Relaxed structures: Pd2Ni2GeSi3

Biaxial strain was applied to Pd2Ni2GeSi3 in the (010) plane. Positive strain is tensile. Indices refer to the conventional cell of the ordered crystal (Pm). The atoms and the rest of the lattice relaxed, so that the only stress is the imposed one.

Pd2Ni2GeSi3 (Pm), relaxed in r2SCAN (VASP):
{"group": "Pm", "cell": {"a": 5.445, "b": 3.415, "c": 5.928, "beta": 90.24}, "sites": [["Ge", "1b", 0.3157, 0.5, 0.9237], ["Ni", "1a", 0.9967, 0, 0.8027], ["Ni", "1b", 0.4998, 0.5, 0.3081], ["Pd", "1a", 0.5162, 0, 0.6791], ["Pd", "1b", 0.9871, 0.5, 0.1936], ["Si", "1a", 0.1822, 0, 0.4292], ["Si", "1a", 0.6723, 0, 0.0827], ["Si", "1b", 0.8301, 0.5, 0.5808]]}

Pd2Ni2GeSi3 (Pm), relaxed in PBEsol (VASP):
{"group": "Pm", "cell": {"a": 5.429, "b": 3.407, "c": 5.875, "beta": 90.22}, "sites": [["Ge", "1b", 0.315, 0.5, 0.9212], ["Ni", "1a", 0.9982, 0, 0.8053], ["Ni", "1b", 0.4974, 0.5, 0.3101], ["Pd", "1a", 0.5182, 0, 0.6779], ["Pd", "1b", 0.9851, 0.5, 0.1917], ["Si", "1a", 0.1836, 0, 0.4263], ["Si", "1a", 0.6719, 0, 0.0848], ["Si", "1b", 0.8305, 0.5, 0.5827]]}

Pd2Ni2GeSi3 (Pm), relaxed in LDA (GPAW):
{"group": "Pm", "cell": {"a": 5.386, "b": 3.391, "c": 5.82, "beta": 90.2}, "sites": [["Ge", "1b", 0.3136, 0.5, 0.9201], ["Ni", "1a", 0.998, 0, 0.805], ["Ni", "1b", 0.498, 0.5, 0.3097], ["Pd", "1a", 0.5175, 0, 0.6787], ["Pd", "1b", 0.9857, 0.5, 0.1918], ["Si", "1a", 0.1851, 0, 0.425], ["Si", "1a", 0.6726, 0, 0.0858], ["Si", "1b", 0.8295, 0.5, 0.5839]]}

Pd2Ni2GeSi3 (Pm), -0.75% biaxial strain in the (010) plane, relaxed in r2SCAN (VASP):
{"group": "Pm", "cell": {"a": 5.404, "b": 3.445, "c": 5.882, "beta": 90.23}, "sites": [["Ge", "1b", 0.3165, 0.5, 0.9216], ["Ni", "1a", 0.9976, 0, 0.8033], ["Ni", "1b", 0.499, 0.5, 0.3085], ["Pd", "1a", 0.5164, 0, 0.6788], ["Pd", "1b", 0.9867, 0.5, 0.1932], ["Si", "1a", 0.1813, 0, 0.4271], ["Si", "1a", 0.6718, 0, 0.0847], ["Si", "1b", 0.8305, 0.5, 0.5829]]}

Pd2Ni2GeSi3 (Pm), -0.75% biaxial strain in the (010) plane, relaxed in PBEsol (VASP):
{"group": "Pm", "cell": {"a": 5.388, "b": 3.44, "c": 5.83, "beta": 90.23}, "sites": [["Ge", "1b", 0.316, 0.5, 0.9188], ["Ni", "1a", 0.9991, 0, 0.8058], ["Ni", "1b", 0.4967, 0.5, 0.3105], ["Pd", "1a", 0.5185, 0, 0.6776], ["Pd", "1b", 0.9847, 0.5, 0.1912], ["Si", "1a", 0.1826, 0, 0.424], ["Si", "1a", 0.6714, 0, 0.0871], ["Si", "1b", 0.831, 0.5, 0.585]]}

Pd2Ni2GeSi3 (Pm), -0.75% biaxial strain in the (010) plane, relaxed in LDA (GPAW):
{"group": "Pm", "cell": {"a": 5.346, "b": 3.424, "c": 5.777, "beta": 90.2}, "sites": [["Ge", "1b", 0.3146, 0.5, 0.9179], ["Ni", "1a", 0.9989, 0, 0.8055], ["Ni", "1b", 0.4973, 0.5, 0.3101], ["Pd", "1a", 0.5177, 0, 0.6784], ["Pd", "1b", 0.9854, 0.5, 0.1913], ["Si", "1a", 0.184, 0, 0.4228], ["Si", "1a", 0.6721, 0, 0.088], ["Si", "1b", 0.83, 0.5, 0.5861]]}

Pd2Ni2GeSi3 (Pm), +0.75% biaxial strain in the (010) plane, relaxed in r2SCAN (VASP):
{"group": "Pm", "cell": {"a": 5.486, "b": 3.38, "c": 5.971, "beta": 90.23}, "sites": [["Ge", "1b", 0.3149, 0.5, 0.926], ["Ni", "1a", 0.9957, 0, 0.802], ["Ni", "1b", 0.5005, 0.5, 0.3078], ["Pd", "1a", 0.5161, 0, 0.6794], ["Pd", "1b", 0.9873, 0.5, 0.1941], ["Si", "1a", 0.1831, 0, 0.4313], ["Si", "1a", 0.6726, 0, 0.0807], ["Si", "1b", 0.8297, 0.5, 0.5788]]}

Pd2Ni2GeSi3 (Pm), +0.75% biaxial strain in the (010) plane, relaxed in PBEsol (VASP):
{"group": "Pm", "cell": {"a": 5.47, "b": 3.37, "c": 5.919, "beta": 90.23}, "sites": [["Ge", "1b", 0.3139, 0.5, 0.9235], ["Ni", "1a", 0.9972, 0, 0.8048], ["Ni", "1b", 0.4982, 0.5, 0.3098], ["Pd", "1a", 0.5183, 0, 0.6783], ["Pd", "1b", 0.9852, 0.5, 0.1921], ["Si", "1a", 0.1848, 0, 0.4286], ["Si", "1a", 0.6722, 0, 0.0825], ["Si", "1b", 0.8302, 0.5, 0.5804]]}

Pd2Ni2GeSi3 (Pm), +0.75% biaxial strain in the (010) plane, relaxed in LDA (GPAW):
{"group": "Pm", "cell": {"a": 5.427, "b": 3.355, "c": 5.864, "beta": 90.2}, "sites": [["Ge", "1b", 0.3124, 0.5, 0.9223], ["Ni", "1a", 0.997, 0, 0.8046], ["Ni", "1b", 0.4987, 0.5, 0.3094], ["Pd", "1a", 0.5175, 0, 0.6791], ["Pd", "1b", 0.9859, 0.5, 0.1922], ["Si", "1a", 0.1863, 0, 0.4272], ["Si", "1a", 0.6729, 0, 0.0836], ["Si", "1b", 0.8292, 0.5, 0.5816]]}

Pd2Ni2GeSi3 (Pm), +1.5% biaxial strain in the (010) plane, relaxed in r2SCAN (VASP):
{"group": "Pm", "cell": {"a": 5.527, "b": 3.334, "c": 6.016, "beta": 90.23}, "sites": [["Ge", "1b", 0.3132, 0.5, 0.9279], ["Ni", "1a", 0.9946, 0, 0.8016], ["Ni", "1b", 0.5012, 0.5, 0.3076], ["Pd", "1a", 0.5168, 0, 0.6796], ["Pd", "1b", 0.9872, 0.5, 0.1947], ["Si", "1a", 0.1849, 0, 0.4334], ["Si", "1a", 0.6724, 0, 0.0786], ["Si", "1b", 0.8297, 0.5, 0.5766]]}

Pd2Ni2GeSi3 (Pm), +1.5% biaxial strain in the (010) plane, relaxed in PBEsol (VASP):
{"group": "Pm", "cell": {"a": 5.51, "b": 3.323, "c": 5.963, "beta": 90.23}, "sites": [["Ge", "1b", 0.3122, 0.5, 0.9256], ["Ni", "1a", 0.9958, 0, 0.8045], ["Ni", "1b", 0.499, 0.5, 0.3096], ["Pd", "1a", 0.519, 0, 0.6787], ["Pd", "1b", 0.9851, 0.5, 0.1927], ["Si", "1a", 0.1867, 0, 0.4309], ["Si", "1a", 0.6721, 0, 0.0801], ["Si", "1b", 0.8302, 0.5, 0.5779]]}

Pd2Ni2GeSi3 (Pm), +1.5% biaxial strain in the (010) plane, relaxed in LDA (GPAW):
{"group": "Pm", "cell": {"a": 5.467, "b": 3.313, "c": 5.907, "beta": 90.2}, "sites": [["Ge", "1b", 0.3109, 0.5, 0.9244], ["Ni", "1a", 0.9959, 0, 0.8043], ["Ni", "1b", 0.4994, 0.5, 0.3092], ["Pd", "1a", 0.518, 0, 0.6794], ["Pd", "1b", 0.9859, 0.5, 0.1928], ["Si", "1a", 0.1879, 0, 0.4295], ["Si", "1a", 0.6729, 0, 0.0813], ["Si", "1b", 0.8291, 0.5, 0.5793]]}

Pd2Ni2GeSi3 (Pm), +1.5% biaxial strain in the (010) plane, other dimensions held, relaxed in r2SCAN (VASP):
{"group": "Pm", "cell": {"a": 5.527, "b": 3.414, "c": 6.016, "beta": 90.23}, "sites": [["Ge", "1b", 0.3143, 0.5, 0.926], ["Ni", "1a", 0.9942, 0, 0.8004], ["Ni", "1b", 0.5024, 0.5, 0.3068], ["Pd", "1a", 0.5148, 0, 0.6801], ["Pd", "1b", 0.9887, 0.5, 0.1956], ["Si", "1a", 0.1835, 0, 0.4314], ["Si", "1a", 0.6744, 0, 0.0809], ["Si", "1b", 0.8277, 0.5, 0.5788]]}

Pd2Ni2GeSi3 (Pm), +1.5% biaxial strain in the (010) plane, other dimensions held, relaxed in PBEsol (VASP):
{"group": "Pm", "cell": {"a": 5.51, "b": 3.407, "c": 5.963, "beta": 90.23}, "sites": [["Ge", "1b", 0.313, 0.5, 0.9231], ["Ni", "1a", 0.9958, 0, 0.8034], ["Ni", "1b", 0.4998, 0.5, 0.309], ["Pd", "1a", 0.5172, 0, 0.6791], ["Pd", "1b", 0.9865, 0.5, 0.1936], ["Si", "1a", 0.1855, 0, 0.4283], ["Si", "1a", 0.674, 0, 0.0829], ["Si", "1b", 0.8282, 0.5, 0.5806]]}

Pd2Ni2GeSi3 (Pm), +1.5% biaxial strain in the (010) plane, other dimensions held, relaxed in LDA (GPAW):
{"group": "Pm", "cell": {"a": 5.467, "b": 3.391, "c": 5.907, "beta": 90.2}, "sites": [["Ge", "1b", 0.3114, 0.5, 0.922], ["Ni", "1a", 0.9956, 0, 0.8032], ["Ni", "1b", 0.5003, 0.5, 0.3086], ["Pd", "1a", 0.5163, 0, 0.68], ["Pd", "1b", 0.9872, 0.5, 0.1937], ["Si", "1a", 0.1872, 0, 0.4269], ["Si", "1a", 0.6747, 0, 0.0839], ["Si", "1b", 0.8272, 0.5, 0.5818]]}
